Relaxed structures: Sc5Te3

In Sc5Te3, one Sc atom in 20 (5-fold site) was replaced by Ti, Zr or Mo. All runs used one cell of 32 atoms, in which the atoms and the lattice relaxed.

Ti substituting for Sc (5-fold site) in Sc5Te3 (P63/mcm), 1 in 20, relaxed in r2SCAN:
{"group": "Amm2", "cell": {"a": 11.538, "b": 14.549, "c": 8.592}, "sites": [["Sc", "2b", 0.5, 0, 0.2604], ["Sc", "4c", 0.2521, 0, 0.7382], ["Sc", "4d", 0, 0.1301, 0.8711], ["Sc", "4e", 0.5, 0.1263, 0.8715], ["Sc", "8f", 0.1236, 0.1671, 0.5011], ["Sc", "8f", 0.2486, 0.1242, 0.1243], ["Sc", "8f", 0.3743, 0.1671, 0.498], ["Te", "2a", 0, 0, 0.6243], ["Te", "2b", 0.5, 0, 0.6148], ["Te", "4c", 0.2451, 0, 0.382], ["Te", "4d", 0, 0.1848, 0.1915], ["Te", "4e", 0.5, 0.1906, 0.1885], ["Te", "8f", 0.2494, 0.1914, 0.8082], ["Ti", "2a", 0, 0, 0.2886]]}

Ti substituting for Sc (5-fold site) in Sc5Te3 (P63/mcm), 1 in 20, relaxed in PBEsol:
{"group": "Amm2", "cell": {"a": 11.384, "b": 14.391, "c": 8.482}, "sites": [["Sc", "2b", 0.5, 0, 0.259], ["Sc", "4c", 0.2521, 0, 0.739], ["Sc", "4d", 0, 0.1292, 0.872], ["Sc", "4e", 0.5, 0.126, 0.8718], ["Sc", "8f", 0.1238, 0.1674, 0.5012], ["Sc", "8f", 0.2491, 0.1242, 0.1242], ["Sc", "8f", 0.3743, 0.1671, 0.4981], ["Te", "2a", 0, 0, 0.6218], ["Te", "2b", 0.5, 0, 0.6131], ["Te", "4c", 0.2449, 0, 0.3833], ["Te", "4d", 0, 0.1856, 0.1926], ["Te", "4e", 0.5, 0.1914, 0.1895], ["Te", "8f", 0.2494, 0.192, 0.8074], ["Ti", "2a", 0, 0, 0.286]]}

Ti substituting for Sc (5-fold site) in Sc5Te3 (P63/mcm), 1 in 20, relaxed in HSE06:
{"group": "Amm2", "cell": {"a": 11.481, "b": 14.472, "c": 8.577}, "sites": [["Sc", "2b", 0.5, 0, 0.2591], ["Sc", "4c", 0.2521, 0, 0.7398], ["Sc", "4d", 0, 0.1282, 0.8727], ["Sc", "4e", 0.5, 0.1253, 0.8723], ["Sc", "8f", 0.1237, 0.1672, 0.5014], ["Sc", "8f", 0.2475, 0.1223, 0.1227], ["Sc", "8f", 0.3743, 0.167, 0.4978], ["Te", "2a", 0, 0, 0.6222], ["Te", "2b", 0.5, 0, 0.6129], ["Te", "4c", 0.2445, 0, 0.3839], ["Te", "4d", 0, 0.1859, 0.1928], ["Te", "4e", 0.5, 0.1914, 0.189], ["Te", "8f", 0.2493, 0.1925, 0.8071], ["Ti", "2a", 0, 0, 0.2889]]}

Zr substituting for Sc (5-fold site) in Sc5Te3 (P63/mcm), 1 in 20, relaxed in r2SCAN:
{"group": "Amm2", "cell": {"a": 11.561, "b": 14.682, "c": 8.552}, "sites": [["Sc", "2b", 0.5, 0, 0.2585], ["Sc", "4c", 0.2516, 0, 0.7404], ["Sc", "4d", 0, 0.1285, 0.8727], ["Sc", "4e", 0.5, 0.1272, 0.8713], ["Sc", "8f", 0.1245, 0.1661, 0.4991], ["Sc", "8f", 0.2475, 0.1262, 0.1271], ["Sc", "8f", 0.3747, 0.1668, 0.4991], ["Te", "2a", 0, 0, 0.623], ["Te", "2b", 0.5, 0, 0.6169], ["Te", "4c", 0.2492, 0, 0.3824], ["Te", "4d", 0, 0.1923, 0.1901], ["Te", "4e", 0.5, 0.1902, 0.1893], ["Te", "8f", 0.2504, 0.1907, 0.8094], ["Zr", "2a", 0, 0, 0.2704]]}

Zr substituting for Sc (5-fold site) in Sc5Te3 (P63/mcm), 1 in 20, relaxed in PBEsol:
{"group": "Amm2", "cell": {"a": 11.407, "b": 14.517, "c": 8.447}, "sites": [["Sc", "2b", 0.5, 0, 0.2571], ["Sc", "4c", 0.2516, 0, 0.7415], ["Sc", "4d", 0, 0.1278, 0.8737], ["Sc", "4e", 0.5, 0.1269, 0.8716], ["Sc", "8f", 0.1246, 0.1663, 0.4994], ["Sc", "8f", 0.2481, 0.1261, 0.1267], ["Sc", "8f", 0.3747, 0.1668, 0.4991], ["Te", "2a", 0, 0, 0.6209], ["Te", "2b", 0.5, 0, 0.6151], ["Te", "4c", 0.2491, 0, 0.3836], ["Te", "4d", 0, 0.1928, 0.1913], ["Te", "4e", 0.5, 0.1911, 0.1902], ["Te", "8f", 0.2504, 0.1915, 0.8085], ["Zr", "2a", 0, 0, 0.2686]]}

Zr substituting for Sc (5-fold site) in Sc5Te3 (P63/mcm), 1 in 20, relaxed in HSE06:
{"group": "Amm2", "cell": {"a": 11.503, "b": 14.598, "c": 8.544}, "sites": [["Sc", "2a", 0, 0, 0.2574], ["Sc", "4c", 0.2479, 0, 0.7413], ["Sc", "4d", 0, 0.1259, 0.8724], ["Sc", "4e", 0.5, 0.1273, 0.8737], ["Sc", "8f", 0.1253, 0.1668, 0.4988], ["Sc", "8f", 0.2522, 0.1246, 0.1253], ["Sc", "8f", 0.3755, 0.1665, 0.4996], ["Te", "2a", 0, 0, 0.6145], ["Te", "2b", 0.5, 0, 0.6216], ["Te", "4c", 0.2518, 0, 0.3842], ["Te", "4d", 0, 0.1913, 0.1901], ["Te", "4e", 0.5, 0.1925, 0.1912], ["Te", "8f", 0.2498, 0.1918, 0.8081], ["Zr", "2b", 0.5, 0, 0.2734]]}

Mo substituting for Sc (5-fold site) in Sc5Te3 (P63/mcm), 1 in 20, relaxed in r2SCAN:
{"group": "Amm2", "cell": {"a": 11.539, "b": 14.48, "c": 8.621}, "sites": [["Mo", "2a", 0, 0, 0.316], ["Sc", "2b", 0.5, 0, 0.2589], ["Sc", "4c", 0.254, 0, 0.7397], ["Sc", "4d", 0, 0.1331, 0.8705], ["Sc", "4e", 0.5, 0.1258, 0.8697], ["Sc", "8f", 0.1225, 0.1659, 0.4997], ["Sc", "8f", 0.2478, 0.1222, 0.1214], ["Sc", "8f", 0.3741, 0.167, 0.4967], ["Te", "2a", 0, 0, 0.6324], ["Te", "2b", 0.5, 0, 0.6121], ["Te", "4c", 0.2447, 0, 0.3834], ["Te", "4d", 0, 0.182, 0.1908], ["Te", "4e", 0.5, 0.1905, 0.187], ["Te", "8f", 0.2494, 0.1922, 0.8068]]}

Mo substituting for Sc (5-fold site) in Sc5Te3 (P63/mcm), 1 in 20, relaxed in PBEsol:
{"group": "Amm2", "cell": {"a": 11.382, "b": 14.312, "c": 8.514}, "sites": [["Mo", "2a", 0, 0, 0.3097], ["Sc", "2b", 0.5, 0, 0.2577], ["Sc", "4c", 0.2538, 0, 0.739], ["Sc", "4d", 0, 0.131, 0.8722], ["Sc", "4e", 0.5, 0.1249, 0.8705], ["Sc", "8f", 0.1229, 0.1669, 0.5003], ["Sc", "8f", 0.2477, 0.122, 0.1217], ["Sc", "8f", 0.374, 0.167, 0.4967], ["Te", "2a", 0, 0, 0.6284], ["Te", "2b", 0.5, 0, 0.6101], ["Te", "4c", 0.244, 0, 0.3849], ["Te", "4d", 0, 0.1835, 0.1927], ["Te", "4e", 0.5, 0.1914, 0.1881], ["Te", "8f", 0.2495, 0.1926, 0.8062]]}

Mo substituting for Sc (5-fold site) in Sc5Te3 (P63/mcm), 1 in 20, relaxed in HSE06:
{"group": "Amm2", "cell": {"a": 11.483, "b": 14.409, "c": 8.601}, "sites": [["Mo", "2a", 0, 0, 0.3167], ["Sc", "2b", 0.5, 0, 0.256], ["Sc", "4c", 0.2535, 0, 0.7411], ["Sc", "4d", 0, 0.1309, 0.8726], ["Sc", "4e", 0.5, 0.1253, 0.8702], ["Sc", "8f", 0.1227, 0.1663, 0.5], ["Sc", "8f", 0.2474, 0.1212, 0.12], ["Sc", "8f", 0.3742, 0.1669, 0.4966], ["Te", "2a", 0, 0, 0.6298], ["Te", "2b", 0.5, 0, 0.6104], ["Te", "4c", 0.2445, 0, 0.3849], ["Te", "4d", 0, 0.1829, 0.1929], ["Te", "4e", 0.5, 0.1913, 0.1878], ["Te", "8f", 0.2496, 0.1931, 0.8055]]}
